Computed properties of NiZnAs (Pmn21)

This crystal was derived from NiZnAs (F-43m) by relaxing it anew from a structure of space group Pmn21.

How was it computed?
VASP relaxed the cell in r2SCAN, with PBE PAW potentials (Ni, Zn, As), a 450 eV cutoff, Gaussian smearing of 0.1 eV. A copy was also relaxed with the machine-learned potential PET-OMat-S.

Computing times, on virtual CPUs of a shared Intel Xeon server
Method | k-points | One run
r2SCAN (VASP) | 8×5×4 | not given
r2SCAN (GPAW) | 8×5×4 | 7.7 min on 8 CPUs
revTPSS (VASP) | 8×5×4 | not given
MS1 (VASP) | 8×5×4 | not given
PET-OMat-S | n/a | under 1 s on 1 CPU
PBEsol+DMFT (w2dynamics) | 10×6×6 | not given
One run is the wall time to compute the 12-atom cell from scratch, at fixed geometry with those k-points, plus any analysis of its bands, orbitals and charges, which differs between methods. DMFT's k-points and times are for primitive cells, which can have fewer atoms, and one run covers its bands and all the iterations of its loop.

The properties listed below are for a state with no moment on Ni. The density of states is a broadened average over interpolated bands, and can be 20% or more from the value at the Fermi level itself.

Where are the atoms?
data_NiZnAs
_symmetry_space_group_name_H-M 'Pmn21'
_symmetry_Int_Tables_number 31
_cell_length_a 3.83
_cell_length_b 6.428
_cell_length_c 7.122
_cell_angle_alpha 90
_cell_angle_beta 90
_cell_angle_gamma 90
loop_
_atom_site_label
_atom_site_fract_x
_atom_site_fract_y
_atom_site_fract_z
Ni1 0 0.0878 0.9966
Ni2 0 0.4123 0.2418
Zn1 0 0.6814 0.5362
Zn2 0 0.7079 0.9999
As1 0 0.0624 0.3335
As2 0 0.3782 0.7868

What does the calculation predict?
Method | Formation energy (eV/atom) | Volume per atom (Å³) | Bulk modulus (GPa) | Density of states within 0.4 eV of E_F (states/eV per atom)
r2SCAN | −0.189 | 14.61 | n/a | 0.40
PET-OMat-S | −0.163 | 14.97 | 98 | n/a

It has no band gap in r2SCAN, and the states at the Fermi level are mainly Ni d. Dynamical mean-field theory (PBEsol+DMFT in w2dynamics; U = 8.5 eV and J = 0.93 eV on Ni d; a static U of 2 eV on As p) describes the paramagnet at 600 K. Such results depend on U and J, and some true Mott insulators stay metals. The paramagnet is a Fermi liquid. It has a mass enhancement of 1.2 and no large unscreened d moment.

What is known of its stability?
At 0 K, PET-OMat-S finds no imaginary vibration in a supercell of 48 atoms. In r2SCAN another structure, of space group F-43m, lies 74 meV/atom lower.